Relaxed structures: Ba3SSe2

In Ba3SSe2, one S atom in 6 was replaced by As or Sb. All runs used one cell of 36 atoms, in which the atoms and the lattice relaxed.

Ba3SSe2 (C2/c), relaxed in HSE06:
{"group": "C2/c", "cell": {"a": 8.037, "b": 13.921, "c": 8.032, "beta": 109.45}, "sites": [["Ba", "4c", 0.25, 0.25, 0], ["Ba", "8f", 0.2421, 0.0807, 0.5015], ["S", "4e", 0, 0.0836, 0.75], ["Se", "4e", 0, 0.2509, 0.25], ["Se", "4e", 0, 0.4167, 0.75]]}

As substituting for S in Ba3SSe2 (C2/c), 1 in 6, spin-polarized, relaxed in HSE06:
36
Lattice="1.3273 -6.9965 7.6103 1.3273 6.9965 7.6103 -10.7105 0 7.6393" pbc="T T T"
Ba 0.593 -1.133 3.814
Ba -3.289 1.14 3.819
Ba 0.654 3.426 3.759
S -2.026 -1.169 5.715
Se -6.036 1.163 5.726
Ba -0.683 -3.491 7.608
Ba -4.64 -1.129 7.617
Ba -0.747 1.125 7.622
Ba -4.682 3.49 7.612
Ba -0.662 5.873 7.673
S 0.634 -5.823 9.531
Se -3.357 -3.51 9.525
Se -7.376 -1.167 9.531
Se 0.663 -1.167 9.519
S -3.357 1.169 9.525
Se -7.343 3.486 9.525
Se 0.63 3.486 9.525
Ba -6.03 -3.491 11.442
Ba -2.074 -1.129 11.433
Ba -5.966 1.125 11.428
Ba -2.031 3.49 11.438
Se -8.712 -3.458 13.345
Se -0.674 -3.479 13.325
S -4.687 -1.169 13.335
Se -8.712 1.134 13.345
Se -0.677 1.163 13.324
Se -4.712 3.518 13.335
As -8.712 5.812 13.345
Ba -7.306 -1.133 15.236
Ba -3.424 1.14 15.231
Ba -7.437 -5.802 15.299
Ba -7.368 3.426 15.291
Se -2.029 -1.163 17.135
S -6.02 1.174 17.129
Ba -4.724 -1.123 18.987
Ba -8.659 1.195 19

As substituting for S in Ba3SSe2 (C2/c), 1 in 6, spin-polarized, relaxed in PBEsol:
36
Lattice="1.3363 -6.8922 7.4975 1.3363 6.8922 7.4975 -10.5871 0 7.4919" pbc="T T T"
Ba 0.607 -1.114 3.749
Ba -3.239 1.12 3.747
S -1.983 -1.157 5.612
Se -5.94 1.151 5.626
Ba -0.654 -3.446 7.483
Ba -4.559 -1.113 7.493
Ba -0.718 1.113 7.492
Ba -8.634 1.159 7.542
Ba -4.627 3.439 7.49
S 0.661 -5.742 9.365
Se -3.298 -3.468 9.37
Se -7.258 -1.147 9.383
Se 0.663 -1.147 9.357
S -3.298 1.162 9.37
Se -7.259 3.441 9.384
Se 0.664 3.441 9.355
Ba 1.965 -3.5 11.203
Ba -2.036 -1.113 11.246
Ba -5.877 1.113 11.247
Ba -1.968 3.439 11.249
Ba -5.941 -3.446 11.256
Se -8.591 -3.418 13.116
Se -0.655 -3.428 13.118
S -4.612 -1.157 13.127
Se -8.591 1.135 13.116
Se -0.655 1.151 13.113
Se -4.604 3.464 13.119
As -8.591 5.723 13.116
Ba -7.202 -1.114 14.99
Ba 0.691 -1.108 15.01
Ba -3.356 1.12 14.992
Ba -7.224 3.392 15.034
Se -1.961 -1.144 16.867
S -5.92 1.15 16.872
Ba -4.614 -1.108 18.724
Ba -8.549 1.159 18.689

As substituting for S in Ba3SSe2 (C2/c), 1 in 6, spin-polarized, relaxed in r2SCAN:
36
Lattice="1.333 -7.0079 7.6273 1.333 7.0079 7.6273 -10.7254 0 7.6509" pbc="T T T"
Ba 0.598 -1.136 3.822
Ba -3.294 1.142 3.826
Ba 0.656 3.436 3.766
S -2.027 -1.173 5.725
Se -6.043 1.163 5.737
Ba -0.68 -3.498 7.623
Ba -4.644 -1.132 7.634
Ba -0.743 1.129 7.635
Ba -4.687 3.496 7.627
Ba -0.657 5.881 7.682
S 0.638 -5.833 9.549
Se -3.358 -3.518 9.544
Se 0.664 -1.168 9.534
S -3.358 1.174 9.544
Se -7.35 3.493 9.544
Se 0.634 3.493 9.544
Se -7.38 -1.168 9.554
Ba -6.036 -3.498 11.465
Ba -2.072 -1.132 11.454
Ba -5.974 1.129 11.453
Ba -2.029 3.496 11.461
Se -8.721 -3.465 13.369
Se -0.669 -3.482 13.352
S -4.689 -1.173 13.363
Se -8.721 1.138 13.369
Se -0.673 1.163 13.351
Se -4.714 3.526 13.363
As -8.721 5.82 13.369
Ba -7.439 -5.815 15.329
Ba -7.314 -1.136 15.266
Ba -3.422 1.142 15.262
Ba -7.372 3.436 15.322
Se -2.025 -1.165 17.171
S -6.021 1.175 17.167
Ba -4.726 -1.126 19.033
Ba -8.669 1.193 19.037

Sb substituting for S in Ba3SSe2 (C2/c), 1 in 6, spin-polarized, relaxed in HSE06:
36
Lattice="1.3661 -7.014 7.5894 1.3661 7.014 7.5894 -10.7925 0 7.5784" pbc="T T T"
Ba 0.585 3.379 3.72
Ba 0.623 -1.137 3.786
Ba -3.305 1.141 3.789
S -2.02 -1.171 5.671
Se -6.029 1.19 5.699
Ba -0.67 -3.5 7.561
Ba -4.644 -1.133 7.582
Ba -0.731 1.131 7.575
Ba -4.716 3.5 7.586
Ba -8.75 1.248 7.663
Se 0.672 3.539 9.433
S 0.665 -5.874 9.452
Se -3.358 -3.524 9.482
Se -7.393 -1.169 9.496
Se 0.676 -1.169 9.468
S -3.358 1.175 9.482
Se -7.389 3.539 9.531
Ba 2.033 1.248 11.301
Ba -6.047 -3.5 11.403
Ba -2.073 -1.133 11.382
Ba -5.986 1.131 11.389
Ba -2.001 3.5 11.378
Se -8.755 -3.466 13.271
Se -0.692 -3.51 13.273
S -4.697 -1.171 13.293
Se -8.755 1.131 13.271
Se -0.688 1.19 13.265
Se -4.659 3.504 13.28
Sb -8.755 5.807 13.271
Ba -7.34 -1.137 15.178
Ba 0.62 -1.12 15.201
Ba -3.412 1.141 15.175
Ba -7.302 3.379 15.244
Se -1.992 -1.166 17.072
S -6.016 1.14 17.102
Ba -4.604 -1.12 18.942

Sb substituting for S in Ba3SSe2 (C2/c), 1 in 6, spin-polarized, relaxed in PBEsol:
36
Lattice="1.338 -6.9103 7.5193 1.338 6.9103 7.5193 -10.6285 0 7.5186" pbc="T T T"
Ba 0.609 -1.119 3.753
Ba -3.257 1.126 3.764
S -1.995 -1.159 5.623
Se -5.953 1.16 5.654
Ba -0.665 -3.454 7.492
Ba -4.58 -1.116 7.522
Ba -0.727 1.118 7.503
Ba -4.645 3.446 7.515
Ba -8.632 1.214 7.61
S 0.645 -5.77 9.38
Se -3.314 -3.48 9.399
Se -7.281 -1.151 9.425
Se 0.654 -1.151 9.373
S -3.314 1.166 9.399
Se -7.277 3.467 9.433
Se 0.65 3.467 9.365
Ba 1.926 -3.565 11.189
Ba -5.962 -3.454 11.306
Ba -2.047 -1.116 11.275
Ba -5.9 1.118 11.294
Ba -1.982 3.446 11.283
Se -0.674 1.16 13.144
Se -8.628 -3.423 13.158
Se -0.675 -3.442 13.151
S -4.632 -1.159 13.175
Se -8.628 1.132 13.158
Se -4.614 3.468 13.166
Sb -8.628 5.723 13.158
Ba -7.236 -1.119 15.045
Ba -3.37 1.126 15.033
Ba 0.613 -1.106 15.087
Ba -7.215 3.346 15.127
Se -1.975 -1.147 16.918
S -5.934 1.14 16.936
Ba -4.564 -1.106 18.75
Ba -8.624 1.214 18.706

Sb substituting for S in Ba3SSe2 (C2/c), 1 in 6, spin-polarized, relaxed in r2SCAN:
36
Lattice="1.3719 -7.0257 7.6156 1.3719 7.0257 7.6156 -10.7955 0 7.5968" pbc="T T T"
Ba 0.629 -1.14 3.8
Ba -3.307 1.144 3.8
S -2.02 -1.175 5.687
Se -6.033 1.187 5.716
Ba -0.666 -3.508 7.583
Ba -4.644 -1.135 7.609
Ba -0.726 1.135 7.596
Ba -4.713 3.506 7.607
Ba -8.751 1.245 7.691
S 0.668 -5.884 9.482
Se -3.355 -3.533 9.512
Se -7.385 -1.171 9.533
Se 0.676 -1.171 9.49
S -3.355 1.181 9.512
Se 0.674 3.544 9.466
Se -7.383 3.544 9.557
Ba 1.963 -3.635 11.339
Ba 2.041 1.245 11.333
Ba -6.044 -3.508 11.44
Ba -2.066 -1.135 11.415
Ba -5.984 1.135 11.427
Ba -1.997 3.506 11.416
Se -8.753 -3.474 13.31
Se -0.679 -3.51 13.315
S -4.69 -1.175 13.336
Se -8.753 1.137 13.31
Se -0.676 1.187 13.308
Se -4.659 3.516 13.324
Sb -8.753 5.816 13.31
Ba -7.339 -1.14 15.223
Ba -3.403 1.144 15.223
Ba 0.639 -1.123 15.254
Ba -7.301 3.391 15.299
Se -1.983 -1.167 17.127
S -6.006 1.142 17.157
Ba -4.605 -1.123 19.001
